Relaxed structures: YRu3B2

In YRu3B2, every Ru atom was replaced by Os or Pt. Each began in the structure of YRu3B2, and the atoms and the lattice relaxed within its symmetry.

YRu3B2 (P6/mmm), relaxed in BEEF-vdW (VASP):
{"group": "P6/mmm", "cell": {"a": 5.51, "c": 3.039}, "sites": [["B", "2c", "1/3", "2/3", 0], ["Ru", "3g", 0, 0.5, 0.5], ["Y", "1a", 0, 0, 0]]}

YRu3B2 (P6/mmm), relaxed in r2SCAN+SOC (our DFT code):
{"group": "P6/mmm", "cell": {"a": 5.473, "c": 3.023}, "sites": [["B", "2c", "1/3", "2/3", 0], ["Ru", "3g", 0, 0.5, 0.5], ["Y", "1a", 0, 0, 0]]}

YRu3B2 (P6/mmm), relaxed in HSE06 (our DFT code):
{"group": "P6/mmm", "cell": {"a": 5.444, "c": 3.013}, "sites": [["B", "2c", "1/3", "2/3", 0], ["Ru", "3g", 0, 0.5, 0.5], ["Y", "1a", 0, 0, 0]]}

YRu3B2 (P6/mmm), relaxed in HSE12s (our DFT code):
{"group": "P6/mmm", "cell": {"a": 5.425, "c": 3.016}, "sites": [["B", "2c", "1/3", "2/3", 0], ["Ru", "3g", 0, 0.5, 0.5], ["Y", "1a", 0, 0, 0]]}

YOs3B2 (P6/mmm), relaxed in PBEsol (our DFT code):
{"group": "P6/mmm", "cell": {"a": 5.502, "c": 3.007}, "sites": [["B", "2c", "1/3", "2/3", 0], ["Os", "3g", 0, 0.5, 0.5], ["Y", "1a", 0, 0, 0]]}

YOs3B2 (P6/mmm), relaxed in BEEF-vdW (VASP):
{"group": "P6/mmm", "cell": {"a": 5.556, "c": 3.038}, "sites": [["B", "2c", "1/3", "2/3", 0], ["Os", "3g", 0, 0.5, 0.5], ["Y", "1a", 0, 0, 0]]}

YOs3B2 (P6/mmm), relaxed in r2SCAN+SOC (our DFT code):
{"group": "P6/mmm", "cell": {"a": 5.517, "c": 3.033}, "sites": [["B", "2c", "1/3", "2/3", 0], ["Os", "3g", 0, 0.5, 0.5], ["Y", "1a", 0, 0, 0]]}

YOs3B2 (P6/mmm), relaxed in HSE06 (our DFT code):
{"group": "P6/mmm", "cell": {"a": 5.508, "c": 3.007}, "sites": [["B", "2c", "1/3", "2/3", 0], ["Os", "3g", 0, 0.5, 0.5], ["Y", "1a", 0, 0, 0]]}

YOs3B2 (P6/mmm), relaxed in HSE12s (our DFT code):
{"group": "P6/mmm", "cell": {"a": 5.491, "c": 3.007}, "sites": [["B", "2c", "1/3", "2/3", 0], ["Os", "3g", 0, 0.5, 0.5], ["Y", "1a", 0, 0, 0]]}

YPt3B2 (P6/mmm), unstable to distortion according to a learned potential, relaxed in PBEsol (our DFT code):
{"group": "P6/mmm", "cell": {"a": 5.383, "c": 3.306}, "sites": [["B", "2c", "1/3", "2/3", 0], ["Pt", "3g", 0, 0.5, 0.5], ["Y", "1a", 0, 0, 0]]}

YPt3B2 (P6/mmm), unstable to distortion according to a learned potential, relaxed in BEEF-vdW (VASP):
{"group": "P6/mmm", "cell": {"a": 5.48, "c": 3.313}, "sites": [["B", "2c", "1/3", "2/3", 0], ["Pt", "3g", 0, 0.5, 0.5], ["Y", "1a", 0, 0, 0]]}

YPt3B2 (P6/mmm), unstable to distortion according to a learned potential, relaxed in LDA (GPAW):
{"group": "P6/mmm", "cell": {"a": 5.344, "c": 3.278}, "sites": [["B", "2c", "1/3", "2/3", 0], ["Pt", "3g", 0, 0.5, 0.5], ["Y", "1a", 0, 0, 0]]}

YPt3B2 (P6/mmm), unstable to distortion according to a learned potential, relaxed in r2SCAN+SOC (our DFT code):
{"group": "P6/mmm", "cell": {"a": 5.4, "c": 3.335}, "sites": [["B", "2c", "1/3", "2/3", 0], ["Pt", "3g", 0, 0.5, 0.5], ["Y", "1a", 0, 0, 0]]}

YPt3B2 (P6/mmm), unstable to distortion according to a learned potential, relaxed in HSE06 (our DFT code):
{"group": "P6/mmm", "cell": {"a": 5.39, "c": 3.331}, "sites": [["B", "2c", "1/3", "2/3", 0], ["Pt", "3g", 0, 0.5, 0.5], ["Y", "1a", 0, 0, 0]]}

YPt3B2 (P6/mmm), unstable to distortion according to a learned potential, relaxed in HSE12s (our DFT code):
{"group": "P6/mmm", "cell": {"a": 5.383, "c": 3.324}, "sites": [["B", "2c", "1/3", "2/3", 0], ["Pt", "3g", 0, 0.5, 0.5], ["Y", "1a", 0, 0, 0]]}

YPt3B2 (P6/mmm), held on the lattice of YRu3B2, relaxed in r2SCAN (our DFT code):
{"group": "P6/mmm", "cell": {"a": 5.474, "c": 3.022}, "sites": [["B", "2c", "1/3", "2/3", 0], ["Pt", "3g", 0, 0.5, 0.5], ["Y", "1a", 0, 0, 0]]}

YPt3B2 (P6/mmm), held on the lattice of YRu3B2, relaxed in PBEsol (our DFT code):
{"group": "P6/mmm", "cell": {"a": 5.448, "c": 3.0}, "sites": [["B", "2c", "1/3", "2/3", 0], ["Pt", "3g", 0, 0.5, 0.5], ["Y", "1a", 0, 0, 0]]}

YPt3B2 (P6/mmm), held on the lattice of YRu3B2, relaxed in BEEF-vdW (VASP):
{"group": "P6/mmm", "cell": {"a": 5.51, "c": 3.039}, "sites": [["B", "2c", "1/3", "2/3", 0], ["Pt", "3g", 0, 0.5, 0.5], ["Y", "1a", 0, 0, 0]]}

YPt3B2 (P6/mmm), held on the lattice of YRu3B2, relaxed in r2SCAN+SOC (our DFT code):
{"group": "P6/mmm", "cell": {"a": 5.473, "c": 3.023}, "sites": [["B", "2c", "1/3", "2/3", 0], ["Pt", "3g", 0, 0.5, 0.5], ["Y", "1a", 0, 0, 0]]}

YPt3B2 (P6/mmm), held on the lattice of YRu3B2, relaxed in HSE06 (our DFT code):
{"group": "P6/mmm", "cell": {"a": 5.444, "c": 3.013}, "sites": [["B", "2c", "1/3", "2/3", 0], ["Pt", "3g", 0, 0.5, 0.5], ["Y", "1a", 0, 0, 0]]}

YPt3B2 (P6/mmm), held on the lattice of YRu3B2, relaxed in HSE12s (our DFT code):
{"group": "P6/mmm", "cell": {"a": 5.425, "c": 3.016}, "sites": [["B", "2c", "1/3", "2/3", 0], ["Pt", "3g", 0, 0.5, 0.5], ["Y", "1a", 0, 0, 0]]}
